Crystal record: Pt2SnSi2 (P63/mmc)

The starting structure is a calculated one, made by putting other elements into a structure from the Materials Project or the Crystallography Open Database and relaxing it with the learned potential PET-OMat.

How was it computed?
r2SCAN: meta-GGA DFT (our DFT code), gave the structure
HSE06: hybrid DFT (our DFT code), relaxed for itself
MACE-MPA-0: machine-learned potential, relaxed for itself

Computing times, on virtual CPUs of a shared AMD EPYC server
Method | k-points | One run
r2SCAN (our DFT code) | 9×9×3 | 50 s on 1 CPU
r2SCAN (VASP) | 9×9×3 | not given
r2SCAN+SOC (our DFT code) | 9×9×3 | 46 s on 2 CPUs
HSE06 (our DFT code) | 9×9×3 | 37 s on 8 CPUs
HSE03+SOC (our DFT code) | 9×9×3 | 1.8 min on 16 CPUs
MACE-MPA-0 | n/a | under 1 s on 1 CPU
One run is the wall time to compute the 10-atom cell from scratch, at fixed geometry with those k-points, plus any analysis of its bands, orbitals and charges, which differs between methods.

HSE06 tends to make a metal's bands too wide and its moments too large, so a GGA is often nearer to measurement. The density of states is a broadened average over interpolated bands, and can be 20% or more from the value at the Fermi level itself.

Where are the atoms?
The crystal is hexagonal (P63/mmc). Its primitive cell in fractional coordinates:
a, b, c = 4.057, 4.057, 12.368 Å; α, β, γ = 90°, 90°, 120°
Si 0.3333 0.6667 0.5646
Si 0.6667 0.3333 0.4354
Si 0.6667 0.3333 0.0646
Si 0.3333 0.6667 0.9354
Sn 0 0 0.25
Sn 0 0 0.75
Pt 0.3333 0.6667 0.1291
Pt 0.6667 0.3333 0.8709
Pt 0.6667 0.3333 0.6291
Pt 0.3333 0.6667 0.3709

What does the calculation predict?
Property | Method and value
Formation energy (eV/atom) | r2SCAN gives −0.577, HSE06 gives −0.656, MACE-MPA-0 gives −0.576
Volume per atom (Å³) | r2SCAN gives 17.63, HSE06 gives 17.49, MACE-MPA-0 gives 17.84
Bulk modulus (GPa) | MACE-MPA-0 gives 146
Density of states at E_F (states/eV per atom) | r2SCAN gives 0.27, HSE06 gives 0.23

It has no band gap in r2SCAN. It has none in HSE06 or HSE03+SOC either.

What is known of its stability?
At 0 K, MACE-MPA-0 finds no imaginary vibration in a supercell of 40 atoms.